Relaxed structures: MgPbBr4

In MgPbBr4, one Pb atom in 4 was replaced by Sn or Sb. All runs used one cell of 24 atoms, in which the atoms and the lattice relaxed.

MgPbBr4 (P2/m), relaxed in r2SCAN+D3(BJ):
{"group": "P2/m", "cell": {"a": 6.286, "b": 4.03, "c": 7.356, "beta": 92.23}, "sites": [["Br", "2m", 0.2372, 0, 0.3641], ["Br", "2n", 0.2608, 0.5, 0.8001], ["Mg", "1f", 0, 0.5, 0.5], ["Pb", "1a", 0, 0, 0]]}

MgPbBr4 (P2/m), relaxed in rVV10:
{"group": "P2/m", "cell": {"a": 6.199, "b": 4.072, "c": 7.43, "beta": 92.24}, "sites": [["Br", "2m", 0.2434, 0, 0.3647], ["Br", "2n", 0.2702, 0.5, 0.8004], ["Mg", "1f", 0, 0.5, 0.5], ["Pb", "1a", 0, 0, 0]]}

MgPbBr4 (P2/m), relaxed in r2SCAN+rVV10:
{"group": "P2/m", "cell": {"a": 6.259, "b": 4.022, "c": 7.349, "beta": 92.26}, "sites": [["Br", "2m", 0.2384, 0, 0.364], ["Br", "2n", 0.2627, 0.5, 0.8004], ["Mg", "1f", 0, 0.5, 0.5], ["Pb", "1a", 0, 0, 0]]}

Sn substituting for Pb in MgPbBr4 (P2/m), 1 in 4, relaxed in r2SCAN+D3(BJ):
{"group": "C2/m", "cell": {"a": 12.575, "b": 16.08, "c": 9.477, "beta": 129.36}, "sites": [["Br", "4i", 0.0612, 0, 0.3592], ["Br", "4i", 0.0641, 0.5, 0.3649], ["Br", "8j", 0.0634, 0.2505, 0.3645], ["Br", "8j", 0.2281, 0.1234, 0.1972], ["Br", "8j", 0.2312, 0.3751, 0.2008], ["Mg", "8j", 0.2489, 0.1248, 0.4989], ["Pb", "2b", 0, 0.5, 0], ["Pb", "4g", 0, 0.2497, 0], ["Sn", "2a", 0, 0, 0]]}

Sn substituting for Pb in MgPbBr4 (P2/m), 1 in 4, relaxed in rVV10:
{"group": "C2/m", "cell": {"a": 12.4, "b": 16.261, "c": 9.48, "beta": 128.64}, "sites": [["Br", "4i", 0.0585, 0, 0.3601], ["Br", "4i", 0.0612, 0.5, 0.3653], ["Br", "8j", 0.0605, 0.2505, 0.3649], ["Br", "8j", 0.2328, 0.1235, 0.1972], ["Br", "8j", 0.2356, 0.375, 0.2005], ["Mg", "8j", 0.249, 0.1248, 0.499], ["Pb", "2b", 0, 0.5, 0], ["Pb", "4g", 0, 0.2498, 0], ["Sn", "2a", 0, 0, 0]]}

Sn substituting for Pb in MgPbBr4 (P2/m), 1 in 4, relaxed in r2SCAN+rVV10:
{"group": "C2/m", "cell": {"a": 12.521, "b": 16.05, "c": 9.453, "beta": 129.23}, "sites": [["Br", "4i", 0.0606, 0, 0.3592], ["Br", "4i", 0.0634, 0.5, 0.3648], ["Br", "8j", 0.0628, 0.2505, 0.3644], ["Br", "8j", 0.229, 0.1234, 0.197], ["Br", "8j", 0.232, 0.375, 0.2005], ["Mg", "8j", 0.249, 0.1248, 0.4989], ["Pb", "2b", 0, 0.5, 0], ["Pb", "4g", 0, 0.2497, 0], ["Sn", "2a", 0, 0, 0]]}

Sb substituting for Pb in MgPbBr4 (P2/m), 1 in 4, spin-polarized, relaxed in r2SCAN+D3(BJ):
{"group": "C2/m", "cell": {"a": 12.684, "b": 15.758, "c": 9.379, "beta": 128.46}, "sites": [["Br", "4i", 0.0602, 0, 0.3484], ["Br", "4i", 0.0656, 0.5, 0.3669], ["Br", "8j", 0.0647, 0.2459, 0.3668], ["Br", "8j", 0.2238, 0.3714, 0.1949], ["Br", "8j", 0.2443, 0.1207, 0.2066], ["Mg", "8j", 0.2439, 0.3734, 0.4979], ["Pb", "2b", 0, 0.5, 0], ["Pb", "4g", 0, 0.2368, 0], ["Sb", "2a", 0, 0, 0]]}

Sb substituting for Pb in MgPbBr4 (P2/m), 1 in 4, spin-polarized, relaxed in rVV10:
{"group": "C2/m", "cell": {"a": 12.516, "b": 15.915, "c": 9.381, "beta": 127.65}, "sites": [["Br", "4i", 0.0563, 0, 0.3497], ["Br", "4i", 0.0644, 0.5, 0.3683], ["Br", "8j", 0.0621, 0.2463, 0.3674], ["Br", "8j", 0.2285, 0.3717, 0.1942], ["Br", "8j", 0.2483, 0.1207, 0.2064], ["Mg", "8j", 0.2449, 0.3734, 0.4976], ["Pb", "2b", 0, 0.5, 0], ["Pb", "4g", 0, 0.2371, 0], ["Sb", "2a", 0, 0, 0]]}

Sb substituting for Pb in MgPbBr4 (P2/m), 1 in 4, spin-polarized, relaxed in r2SCAN+rVV10:
{"group": "C2/m", "cell": {"a": 12.634, "b": 15.724, "c": 9.356, "beta": 128.33}, "sites": [["Br", "4i", 0.0597, 0, 0.3487], ["Br", "4i", 0.0651, 0.5, 0.3668], ["Br", "8j", 0.0641, 0.246, 0.3667], ["Br", "8j", 0.2244, 0.3714, 0.1944], ["Br", "8j", 0.245, 0.1207, 0.2064], ["Mg", "8j", 0.2441, 0.3734, 0.4978], ["Pb", "2b", 0, 0.5, 0], ["Pb", "4g", 0, 0.2367, 0], ["Sb", "2a", 0, 0, 0]]}
